Trigonal SrZr3O6 from first principles

SrZr3O6 was derived from SrTi3O6 (R32; itself made from LaAlO3 by substitution) by replacing Ti by Zr.

Quantum ESPRESSO relaxed the cell in PBEsol, with GBRV 1.5 ultrasoft PBEsol pseudopotentials, cutoffs of 45 Ry for the orbitals and 360 Ry for the density, and Gaussian smearing of 0.1 eV. A copy was also relaxed with the machine-learned potential MACE-MPA-0.

Computing times, on virtual CPUs of a shared server
Method | k-points | One run
PBEsol (Quantum ESPRESSO) | 8×8×8 | 2.3 min on 4 CPUs
MACE-MPA-0 | n/a | under 1 s on 1 CPU
One run is the wall time to compute the 10-atom cell from scratch, at fixed geometry with those k-points, plus any analysis of its bands, orbitals and charges, which differs between methods.

A machine-learned potential finds that this structure, once disturbed, distorts and gains at least 91 meV per atom.

Trigonal, R32 (No. 155, hexagonal axes), with a = 5.916 Å, c = 12.856 Å
O 9d (0, 0.3561, 0), 9e (0, 0.6016, 1/2)
Zr 6c (0, 0, 0.2398), 3a (0, 0, 0)
Sr 3b (0, 0, 1/2)

Sr has 3 O at 2.36 Å.

Method | Band gap (eV) | Formation energy (eV/atom) | Volume per atom (Å³)
PBEsol | 0.02 | −3.049 | 12.99
MACE-MPA-0 | n/a | −3.079 | 13.58

At 0 K, MACE-MPA-0 finds it unstable, with imaginary vibration at the zone centre (down to 181i cm⁻¹).